Relaxed structures: NbCo5Al4

In NbCo5Al4, one Co atom in 20 (site 2 of 3) was replaced by Ni or Cu. All runs used one cell of 40 atoms, in which the atoms and the lattice relaxed.

NbCo5Al4 (P4/mmm), relaxed in r2SCAN (our DFT code):
{"group": "P4/mmm", "cell": {"a": 2.793, "c": 15.082}, "sites": [["Al", "2g", 0, 0, 0.2139], ["Al", "2g", 0, 0, 0.405], ["Co", "1d", 0.5, 0.5, 0.5], ["Co", "2h", 0.5, 0.5, 0.1209], ["Co", "2h", 0.5, 0.5, 0.3118], ["Nb", "1a", 0, 0, 0]]}

NbCo5Al4 (P4/mmm), relaxed in PBEsol (our DFT code):
{"group": "P4/mmm", "cell": {"a": 2.789, "c": 15.059}, "sites": [["Al", "2g", 0, 0, 0.2133], ["Al", "2g", 0, 0, 0.4048], ["Co", "1d", 0.5, 0.5, 0.5], ["Co", "2h", 0.5, 0.5, 0.1193], ["Co", "2h", 0.5, 0.5, 0.3111], ["Nb", "1a", 0, 0, 0]]}

NbCo5Al4 (P4/mmm), relaxed in vdW-DF3-opt2 (Quantum ESPRESSO):
{"group": "P4/mmm", "cell": {"a": 2.795, "c": 15.115}, "sites": [["Al", "2g", 0, 0, 0.2134], ["Al", "2g", 0, 0, 0.4049], ["Co", "1d", 0.5, 0.5, 0.5], ["Co", "2h", 0.5, 0.5, 0.1197], ["Co", "2h", 0.5, 0.5, 0.3113], ["Nb", "1a", 0, 0, 0]]}

NbCo5Al4 (P4/mmm), relaxed in MS1 (VASP):
{"group": "P4/mmm", "cell": {"a": 2.794, "c": 15.071}, "sites": [["Al", "2g", 0, 0, 0.2135], ["Al", "2g", 0, 0, 0.4048], ["Co", "1d", 0.5, 0.5, 0.5], ["Co", "2h", 0.5, 0.5, 0.121], ["Co", "2h", 0.5, 0.5, 0.3117], ["Nb", "1a", 0, 0, 0]]}

NbCo5Al4 (P4/mmm), relaxed in HSE06 (our DFT code):
{"group": "P4/mmm", "cell": {"a": 2.779, "c": 15.017}, "sites": [["Al", "2g", 0, 0, 0.2136], ["Al", "2g", 0, 0, 0.4049], ["Co", "1d", 0.5, 0.5, 0.5], ["Co", "2h", 0.5, 0.5, 0.1226], ["Co", "2h", 0.5, 0.5, 0.3127], ["Nb", "1a", 0, 0, 0]]}

Ni substituting for Co (site 2 of 3) in NbCo5Al4 (P4/mmm), 1 in 20, relaxed in r2SCAN (our DFT code):
{"group": "I4mm", "cell": {"a": 5.582, "c": 30.239}, "sites": [["Al", "8c", 0.2483, 0.2483, 0.8575], ["Al", "8c", 0.2497, 0.2497, 0.1427], ["Al", "8c", 0.2498, 0.2498, 0.4528], ["Al", "8c", 0.25, 0.25, 0.5475], ["Co", "2a", 0, 0, 0.0001], ["Co", "2a", 0, 0, 0.094], ["Co", "2a", 0, 0, 0.1895], ["Co", "2a", 0, 0, 0.4059], ["Co", "2a", 0, 0, 0.5001], ["Co", "2a", 0, 0, 0.5941], ["Co", "2a", 0, 0, 0.6889], ["Co", "2a", 0, 0, 0.8106], ["Co", "2a", 0, 0, 0.9064], ["Co", "4b", 0, 0.5, 0.0001], ["Co", "4b", 0, 0.5, 0.094], ["Co", "4b", 0, 0.5, 0.1891], ["Co", "4b", 0, 0.5, 0.3104], ["Co", "4b", 0, 0.5, 0.4061], ["Nb", "8c", 0.2485, 0.2485, 0.7494], ["Ni", "2a", 0, 0, 0.3117]]}

Ni substituting for Co (site 2 of 3) in NbCo5Al4 (P4/mmm), 1 in 20, relaxed in PBEsol (our DFT code):
{"group": "I4mm", "cell": {"a": 5.575, "c": 30.171}, "sites": [["Al", "8c", 0.2484, 0.2484, 0.8571], ["Al", "8c", 0.2497, 0.2497, 0.1431], ["Al", "8c", 0.2498, 0.2498, 0.4527], ["Al", "8c", 0.25, 0.25, 0.5476], ["Co", "2a", 0, 0, 0.0001], ["Co", "2a", 0, 0, 0.0944], ["Co", "2a", 0, 0, 0.1904], ["Co", "2a", 0, 0, 0.4055], ["Co", "2a", 0, 0, 0.5001], ["Co", "2a", 0, 0, 0.5945], ["Co", "2a", 0, 0, 0.6897], ["Co", "2a", 0, 0, 0.8097], ["Co", "2a", 0, 0, 0.906], ["Co", "4b", 0, 0.5, 0.0001], ["Co", "4b", 0, 0.5, 0.0944], ["Co", "4b", 0, 0.5, 0.19], ["Co", "4b", 0, 0.5, 0.3095], ["Co", "4b", 0, 0.5, 0.4057], ["Nb", "8c", 0.2487, 0.2487, 0.7494], ["Ni", "2a", 0, 0, 0.3109]]}

Ni substituting for Co (site 2 of 3) in NbCo5Al4 (P4/mmm), 1 in 20, relaxed in MS1 (VASP):
{"group": "I4mm", "cell": {"a": 5.581, "c": 30.234}, "sites": [["Al", "8c", 0.2485, 0.2485, 0.8573], ["Al", "8c", 0.2497, 0.2497, 0.1429], ["Al", "8c", 0.2498, 0.2498, 0.4527], ["Al", "8c", 0.25, 0.25, 0.5476], ["Co", "2a", 0, 0, 0.0001], ["Co", "2a", 0, 0, 0.094], ["Co", "2a", 0, 0, 0.1895], ["Co", "2a", 0, 0, 0.406], ["Co", "2a", 0, 0, 0.5002], ["Co", "2a", 0, 0, 0.5941], ["Co", "2a", 0, 0, 0.6888], ["Co", "2a", 0, 0, 0.8106], ["Co", "2a", 0, 0, 0.9064], ["Co", "4b", 0, 0.5, 0.0001], ["Co", "4b", 0, 0.5, 0.094], ["Co", "4b", 0, 0.5, 0.1891], ["Co", "4b", 0, 0.5, 0.3103], ["Co", "4b", 0, 0.5, 0.4061], ["Nb", "8c", 0.2484, 0.2484, 0.7493], ["Ni", "2a", 0, 0, 0.3116]]}

Ni substituting for Co (site 2 of 3) in NbCo5Al4 (P4/mmm), 1 in 20, relaxed in HSE06 (our DFT code):
{"group": "I4mm", "cell": {"a": 5.555, "c": 30.107}, "sites": [["Al", "8c", 0.248, 0.248, 0.8575], ["Al", "8c", 0.2497, 0.2497, 0.1428], ["Al", "8c", 0.2498, 0.2498, 0.4528], ["Al", "8c", 0.25, 0.25, 0.5476], ["Co", "2a", 0, 0, 0.0002], ["Co", "2a", 0, 0, 0.0937], ["Co", "2a", 0, 0, 0.1888], ["Co", "2a", 0, 0, 0.4064], ["Co", "2a", 0, 0, 0.5002], ["Co", "2a", 0, 0, 0.5937], ["Co", "2a", 0, 0, 0.6881], ["Co", "2a", 0, 0, 0.8113], ["Co", "2a", 0, 0, 0.9068], ["Co", "4b", 0, 0.5, 0.0001], ["Co", "4b", 0, 0.5, 0.0936], ["Co", "4b", 0, 0.5, 0.1883], ["Co", "4b", 0, 0.5, 0.311], ["Co", "4b", 0, 0.5, 0.4065], ["Nb", "8c", 0.248, 0.248, 0.7491], ["Ni", "2a", 0, 0, 0.3124]]}

Cu substituting for Co (site 2 of 3) in NbCo5Al4 (P4/mmm), 1 in 20, relaxed in r2SCAN (our DFT code):
{"group": "I4mm", "cell": {"a": 5.59, "c": 30.255}, "sites": [["Al", "8c", 0.2462, 0.2462, 0.8581], ["Al", "8c", 0.2495, 0.2495, 0.453], ["Al", "8c", 0.2495, 0.2495, 0.1426], ["Al", "8c", 0.25, 0.25, 0.5475], ["Co", "2a", 0, 0, 0.0002], ["Co", "2a", 0, 0, 0.094], ["Co", "2a", 0, 0, 0.1895], ["Co", "2a", 0, 0, 0.4057], ["Co", "2a", 0, 0, 0.5003], ["Co", "2a", 0, 0, 0.5941], ["Co", "2a", 0, 0, 0.6884], ["Co", "2a", 0, 0, 0.8105], ["Co", "2a", 0, 0, 0.907], ["Co", "4b", 0, 0.5, 0.0001], ["Co", "4b", 0, 0.5, 0.0939], ["Co", "4b", 0, 0.5, 0.1889], ["Co", "4b", 0, 0.5, 0.3105], ["Co", "4b", 0, 0.5, 0.4062], ["Cu", "2a", 0, 0, 0.3112], ["Nb", "8c", 0.2472, 0.2472, 0.7488]]}

Cu substituting for Co (site 2 of 3) in NbCo5Al4 (P4/mmm), 1 in 20, relaxed in PBEsol (our DFT code):
{"group": "I4mm", "cell": {"a": 5.584, "c": 30.183}, "sites": [["Al", "8c", 0.2463, 0.2463, 0.8577], ["Al", "8c", 0.2494, 0.2494, 0.143], ["Al", "8c", 0.2495, 0.2495, 0.4529], ["Al", "8c", 0.25, 0.25, 0.5476], ["Co", "2a", 0, 0, 0.0002], ["Co", "2a", 0, 0, 0.0943], ["Co", "2a", 0, 0, 0.1904], ["Co", "2a", 0, 0, 0.4053], ["Co", "2a", 0, 0, 0.5003], ["Co", "2a", 0, 0, 0.5945], ["Co", "2a", 0, 0, 0.6891], ["Co", "2a", 0, 0, 0.8096], ["Co", "2a", 0, 0, 0.9067], ["Co", "4b", 0, 0.5, 0.0001], ["Co", "4b", 0, 0.5, 0.0944], ["Co", "4b", 0, 0.5, 0.1897], ["Co", "4b", 0, 0.5, 0.3096], ["Co", "4b", 0, 0.5, 0.4058], ["Cu", "2a", 0, 0, 0.3105], ["Nb", "8c", 0.2473, 0.2473, 0.7488]]}

Cu substituting for Co (site 2 of 3) in NbCo5Al4 (P4/mmm), 1 in 20, relaxed in MS1 (VASP):
{"group": "I4mm", "cell": {"a": 5.59, "c": 30.243}, "sites": [["Al", "8c", 0.2466, 0.2466, 0.8578], ["Al", "8c", 0.2495, 0.2495, 0.4529], ["Al", "8c", 0.2496, 0.2496, 0.1428], ["Al", "8c", 0.2499, 0.2499, 0.5476], ["Co", "2a", 0, 0, 0.0002], ["Co", "2a", 0, 0, 0.094], ["Co", "2a", 0, 0, 0.1896], ["Co", "2a", 0, 0, 0.4058], ["Co", "2a", 0, 0, 0.5003], ["Co", "2a", 0, 0, 0.5941], ["Co", "2a", 0, 0, 0.6884], ["Co", "2a", 0, 0, 0.8105], ["Co", "2a", 0, 0, 0.9069], ["Co", "4b", 0, 0.5, 0.0001], ["Co", "4b", 0, 0.5, 0.094], ["Co", "4b", 0, 0.5, 0.1889], ["Co", "4b", 0, 0.5, 0.3104], ["Co", "4b", 0, 0.5, 0.4062], ["Cu", "2a", 0, 0, 0.3112], ["Nb", "8c", 0.2471, 0.2471, 0.7489]]}

Cu substituting for Co (site 2 of 3) in NbCo5Al4 (P4/mmm), 1 in 20, relaxed in HSE06 (our DFT code):
{"group": "I4mm", "cell": {"a": 5.561, "c": 30.174}, "sites": [["Al", "8c", 0.2454, 0.2454, 0.8581], ["Al", "8c", 0.2495, 0.2495, 0.4531], ["Al", "8c", 0.2496, 0.2496, 0.1426], ["Al", "8c", 0.2499, 0.2499, 0.5476], ["Co", "2a", 0, 0, 0.0002], ["Co", "2a", 0, 0, 0.0936], ["Co", "2a", 0, 0, 0.1888], ["Co", "2a", 0, 0, 0.4061], ["Co", "2a", 0, 0, 0.5003], ["Co", "2a", 0, 0, 0.5937], ["Co", "2a", 0, 0, 0.6878], ["Co", "2a", 0, 0, 0.8112], ["Co", "2a", 0, 0, 0.9074], ["Co", "4b", 0, 0.5, 0.0002], ["Co", "4b", 0, 0.5, 0.0935], ["Co", "4b", 0, 0.5, 0.1881], ["Co", "4b", 0, 0.5, 0.3113], ["Co", "4b", 0, 0.5, 0.4066], ["Cu", "2a", 0, 0, 0.3113], ["Nb", "8c", 0.2466, 0.2466, 0.7486]]}
